Relaxed structures: Pd4Te

Films of Pd4Te were cut with (001), (110) or (101) faces. Each has the bulk's composition, and bare surfaces. The in-plane lattice was held at the bulk's, and all atoms relaxed.

The (001) surface of Pd4Te (P-421c), 11.5 Å film, relaxed in r2SCAN:
20
Lattice="5.4494 0 0 0 5.4494 0 0 0 23.3055" pbc="T T F"
Pd 1.319 2.213 6.795
Pd 4.13 3.237 6.795
Te 0 0 6.994
Pd 3.438 1.1 8.237
Pd 2.012 4.35 8.237
Pd 0.604 1.393 9.335
Pd 4.846 4.057 9.335
Te 2.725 2.725 10.147
Pd 3.968 0.618 11.108
Pd 1.481 4.831 11.108
Pd 1.244 2.106 12.197
Pd 4.206 3.343 12.197
Te 0 0 13.159
Pd 3.328 1.332 13.97
Pd 2.121 4.117 13.97
Pd 0.713 1.625 15.068
Pd 4.736 3.825 15.068
Te 2.725 2.725 16.311
Pd 4.044 0.512 16.511
Pd 1.406 4.938 16.511

The (001) surface of Pd4Te (P-421c), 11.5 Å film, relaxed in PBEsol:
20
Lattice="5.3856 0 0 0 5.3856 0 0 0 23.3055" pbc="T T F"
Pd 1.314 2.2 6.835
Pd 4.072 3.186 6.835
Te 0 0 7.006
Pd 3.397 1.079 8.267
Pd 1.989 4.306 8.267
Pd 0.586 1.379 9.347
Pd 4.8 4.007 9.347
Te 2.693 2.693 10.157
Pd 3.926 0.599 11.106
Pd 1.459 4.787 11.106
Pd 1.234 2.094 12.199
Pd 4.152 3.291 12.199
Te 0 0 13.148
Pd 3.279 1.314 13.959
Pd 2.107 4.071 13.959
Pd 0.704 1.614 15.038
Pd 4.682 3.772 15.038
Te 2.693 2.693 16.3
Pd 4.007 0.493 16.471
Pd 1.379 4.893 16.471

The (110) surface of Pd4Te (P-421c), 7.6 Å film, relaxed in r2SCAN:
20
Lattice="5.781 0 0 0 7.7066 0 0 0 19.693" pbc="T T F"
Pd 0.64 0.815 6.613
Pd 3.53 3.038 6.613
Te 2.853 0.028 7.569
Te 5.744 3.826 7.569
Pd 2.185 5.218 7.678
Pd 5.075 6.342 7.678
Pd 4.765 1.52 8.571
Pd 1.874 2.333 8.571
Pd 4.01 4.364 9.483
Pd 1.119 7.196 9.483
Pd 1.119 4.364 10.21
Pd 4.01 7.196 10.21
Pd 1.874 1.52 11.122
Pd 4.765 2.333 11.122
Pd 5.075 5.218 12.015
Pd 2.185 6.342 12.015
Te 5.744 0.028 12.124
Te 2.853 3.826 12.124
Pd 3.53 0.815 13.08
Pd 0.64 3.038 13.08

The (110) surface of Pd4Te (P-421c), 7.6 Å film, relaxed in PBEsol:
20
Lattice="5.7447 0 0 0 7.6164 0 0 0 19.693" pbc="T T F"
Pd 0.639 0.852 6.647
Pd 3.511 2.956 6.647
Te 2.841 0.044 7.586
Te 5.713 3.764 7.586
Pd 2.17 5.157 7.684
Pd 5.043 6.268 7.684
Pd 4.755 1.483 8.604
Pd 1.882 2.325 8.604
Pd 3.957 4.327 9.483
Pd 1.085 7.097 9.483
Pd 1.085 4.327 10.21
Pd 3.957 7.097 10.21
Pd 1.882 1.483 11.089
Pd 4.755 2.325 11.089
Pd 5.043 5.157 12.009
Pd 2.17 6.268 12.009
Te 5.713 0.044 12.107
Te 2.841 3.764 12.107
Pd 3.511 0.852 13.046
Pd 0.639 2.956 13.046

The (101) surface of Pd4Te (P-421c), 7.9 Å film, relaxed in r2SCAN:
20
Lattice="7.9444 0 0 0 5.4494 0 0 0 20.5597" pbc="T T F"
Pd 5.005 1.979 6.351
Pd 7.295 0.948 7.599
Pd 6.377 3.729 7.837
Te 0.936 3.017 8.128
Pd 3.512 3.363 8.147
Te 4.659 0.312 8.161
Pd 1.977 0.408 8.235
Pd 6.186 1.66 9.961
Pd 7.882 4.846 9.962
Pd 3.495 1.536 10.254
Pd 5.238 4.261 10.306
Pd 0.851 2.122 10.597
Pd 2.547 4.385 10.599
Pd 6.756 3.132 12.324
Te 7.797 0.292 12.431
Pd 5.22 0.638 12.412
Te 4.074 3.037 12.398
Pd 2.356 1.004 12.723
Pd 1.438 3.673 12.961
Pd 3.728 4.703 14.209

The (101) surface of Pd4Te (P-421c), 7.9 Å film, relaxed in PBEsol:
20
Lattice="7.8744 0 0 0 5.3856 0 0 0 20.5597" pbc="T T F"
Pd 4.98 1.966 6.351
Pd 7.225 0.927 7.634
Pd 6.321 3.658 7.876
Te 0.939 2.996 8.141
Te 4.619 0.323 8.164
Pd 3.501 3.306 8.162
Pd 1.953 0.403 8.26
Pd 6.141 1.65 9.984
Pd 7.795 4.792 9.966
Pd 3.476 1.522 10.257
Pd 5.18 4.215 10.303
Pd 0.861 2.099 10.594
Pd 2.515 4.343 10.576
Pd 6.703 3.095 12.3
Te 7.717 0.303 12.419
Pd 5.155 0.613 12.398
Te 4.037 3.016 12.396
Pd 2.335 0.965 12.684
Pd 1.431 3.619 12.926
Pd 3.675 4.658 14.209
